EuCo4Al (P6/mmm)

The starting structure is that of NdCo4Ga (P6/mmm), with Nd replaced by Eu, and Ga replaced by Al.

VASP relaxed the atoms and the lattice in PBE+U, with PBE PAW potentials (Al, Co, Eu), a 520 eV cutoff, Gaussian smearing of 0.1 eV, U = 6 eV on Eu f and 4×4×7 k-points along the computed cell's own vectors. The spins are collinear and spin–orbit coupling is left out, so no moment has an orbital part. An atom's moment is the part within a sphere round it, so the atoms' moments needn't add up to the cell's. In a test, such moments on V to Ni lay typically 0.2 to 0.4 μB from measured ordered moments.

Computing times, on virtual CPUs of a shared server
Method | k-points | Work | Runs | Total CPU time
PBE+U (VASP) | 4×4×7 | 1 cell of 18 atoms, relaxed | 4 | 13 h
A total includes any relaxation, mostly from another method's geometry, and further runs for band edges, spin states, other properties or references, whose cells and meshes can differ.

The PBE+U formation energy is against the pure elements, each relaxed by the same method, and has no fitted corrections. In a test on known compounds, such values lay typically 0.05 eV per atom from measured enthalpies, and over 0.18 in one case of ten. It doesn't show whether the crystal is stable against other compounds.

The crystal is hexagonal, P6/mmm (No. 191), with a = 8.826 Å, c = 3.980 Å. These and the sites are of the conventional cell, and the computed one has 18 atoms.

Element | Site | Position | Spin moment in PBE+U (μB)
Al | 3g | 0, 1/2, 1/2 | 0.04
Co | 6m | 0.1622, 0.3243, 1/2 | −1.34
Co | 6j | 0, 0.3215, 0 | −1.35
Eu | 2c | 1/3, 2/3, 0 | 6.74
Eu | 1a | 0, 0, 0 | 6.70

Property | Method and value
Net spin moment of the 18-atom cell | PBE+U gives 6.50 μB
Formation energy | PBE+U gives −0.064 eV/atom
Volume | PBE+U gives 14.92 Å³ per atom

In PBE+U the state given has antiparallel spins that don't cancel, and no gap or one of under 0.1 eV. Its spins started with sizes of 2.5 μB on Co and 7 μB on Eu. The crystal was relaxed from a start with the spin of Eu opposed to those of the 3d metals. No other order was tried, so the true one is left open. The relaxation kept the symmetry of the atoms and their starting spins. Any distortions of under 0.02 Å were then averaged out.